Nb4CrN5 (I4/mmm)

Nb4CrN5 was modelled from Nb4VN5 (I4/mmm; itself made from NbN by substitution) by replacing V by Cr.

Method
The DFT code relaxed the cell in PBEsol, with the DFT code's soft PAW datasets, plane waves to 420 eV, Gaussian smearing of 0.1 eV. A copy was also relaxed with the machine-learned potential PET-OMat-S and r2SCAN.

Computing times, on virtual CPUs of a shared Intel Xeon (Granite Rapids) server
Method | k-points | One run
PBEsol | 11×11×11 | 4.1 min on 2 CPUs
r2SCAN | 11×11×11 | 2 min on 4 CPUs
PET-OMat-S | n/a | under 1 s on 1 CPU
One run is the wall time to compute the 10-atom cell from scratch, at fixed geometry with those k-points, plus any analysis of its bands, orbitals and charges, which differs between methods.

The density of states is a broadened average over interpolated bands, and can be 20% or more from the value at the Fermi level itself. Bulk Nb4CrN5 was computed with parallel spins. At its relaxed geometry under PBEsol, the lower of two antiparallel starts ends about 45 meV per magnetic atom lower, so the moment, gap and stability given are not the ground state's.

Properties
Formation energy (eV/atom): PBEsol gives −1.042, PET-OMat-S gives −0.856
Spin moment per atom (μB): PBEsol gives 0.27, r2SCAN gives 0.30
Volume per atom (Å³): PBEsol gives 10.19, PET-OMat-S gives 10.69, r2SCAN gives 10.45
Bulk modulus (GPa): PET-OMat-S gives 277
Density of states at E_F (states/eV per atom): PBEsol gives 0.45, r2SCAN gives 0.39

It has no band gap in PBEsol, and the states at the Fermi level are mainly Nb d.

Stability
At 0 K, PET-OMat-S finds it unstable, with imaginary vibration at the zone centre (down to 152i cm⁻¹).

Structure
Tetragonal, I4/mmm (No. 139), with a = 3.050 Å, c = 21.903 Å
N 4e (0, 0, 0.0918), 4e (0, 0, 0.2952), 2b (0, 0, 1/2)
Cr 2a (0, 0, 0)
Nb 4e (0, 0, 0.1930), 4e (0, 0, 0.3995)